Relaxed structures: TiRuFeGe

In TiRuFeGe, every Ti atom was replaced by Zr or Hf. Each began in the structure of TiRuFeGe, and the atoms and the lattice relaxed within its symmetry.

TiRuFeGe (F-43m), relaxed in PBEsol (GPAW):
{"group": "F-43m", "cell": {"a": 5.888}, "sites": [["Fe", "4c", 0.25, 0.25, 0.25], ["Ge", "4b", 0, 0, 0.5], ["Ru", "4d", 0.25, 0.25, 0.75], ["Ti", "4a", 0, 0, 0]]}

TiRuFeGe (F-43m), relaxed in rev-vdW-DF2 (VASP):
{"group": "F-43m", "cell": {"a": 5.918}, "sites": [["Fe", "4c", 0.25, 0.25, 0.25], ["Ge", "4b", 0, 0, 0.5], ["Ru", "4d", 0.25, 0.25, 0.75], ["Ti", "4a", 0, 0, 0]]}

TiRuFeGe (F-43m), relaxed in SCAN+rVV10 (VASP):
{"group": "F-43m", "cell": {"a": 5.887}, "sites": [["Fe", "4c", 0.25, 0.25, 0.25], ["Ge", "4b", 0, 0, 0.5], ["Ru", "4d", 0.25, 0.25, 0.75], ["Ti", "4a", 0, 0, 0]]}

TiRuFeGe (F-43m), relaxed in r2SCAN+rVV10 (VASP):
{"group": "F-43m", "cell": {"a": 5.899}, "sites": [["Fe", "4c", 0.25, 0.25, 0.25], ["Ge", "4b", 0, 0, 0.5], ["Ru", "4d", 0.25, 0.25, 0.75], ["Ti", "4a", 0, 0, 0]]}

ZrRuFeGe (F-43m), relaxed in PBEsol (GPAW):
{"group": "F-43m", "cell": {"a": 6.092}, "sites": [["Fe", "4c", 0.25, 0.25, 0.25], ["Ge", "4b", 0, 0, 0.5], ["Ru", "4d", 0.25, 0.25, 0.75], ["Zr", "4a", 0, 0, 0]]}

HfRuFeGe (F-43m), relaxed in PBEsol (GPAW):
{"group": "F-43m", "cell": {"a": 6.074}, "sites": [["Fe", "4c", 0.25, 0.25, 0.25], ["Ge", "4b", 0, 0, 0.5], ["Hf", "4a", 0, 0, 0], ["Ru", "4d", 0.25, 0.25, 0.75]]}

HfRuFeGe (F-43m), relaxed in rev-vdW-DF2 (VASP):
{"group": "F-43m", "cell": {"a": 6.1}, "sites": [["Fe", "4c", 0.25, 0.25, 0.25], ["Ge", "4b", 0, 0, 0.5], ["Hf", "4a", 0, 0, 0], ["Ru", "4d", 0.25, 0.25, 0.75]]}

HfRuFeGe (F-43m), relaxed in SCAN+rVV10 (VASP):
{"group": "F-43m", "cell": {"a": 6.05}, "sites": [["Fe", "4c", 0.25, 0.25, 0.25], ["Ge", "4b", 0, 0, 0.5], ["Hf", "4a", 0, 0, 0], ["Ru", "4d", 0.25, 0.25, 0.75]]}

HfRuFeGe (F-43m), relaxed in r2SCAN+rVV10 (VASP):
{"group": "F-43m", "cell": {"a": 6.074}, "sites": [["Fe", "4c", 0.25, 0.25, 0.25], ["Ge", "4b", 0, 0, 0.5], ["Hf", "4a", 0, 0, 0], ["Ru", "4d", 0.25, 0.25, 0.75]]}

HfRuFeGe (F-43m), held on the lattice of TiRuFeGe, spin-polarized, relaxed in r2SCAN (VASP):
{"group": "F-43m", "cell": {"a": 5.912}, "sites": [["Fe", "4c", 0.25, 0.25, 0.25], ["Ge", "4b", 0, 0, 0.5], ["Hf", "4a", 0, 0, 0], ["Ru", "4d", 0.25, 0.25, 0.75]]}

HfRuFeGe (F-43m), held on the lattice of TiRuFeGe, spin-polarized, relaxed in PBEsol (GPAW):
{"group": "F-43m", "cell": {"a": 5.888}, "sites": [["Fe", "4c", 0.25, 0.25, 0.25], ["Ge", "4b", 0, 0, 0.5], ["Hf", "4a", 0, 0, 0], ["Ru", "4d", 0.25, 0.25, 0.75]]}
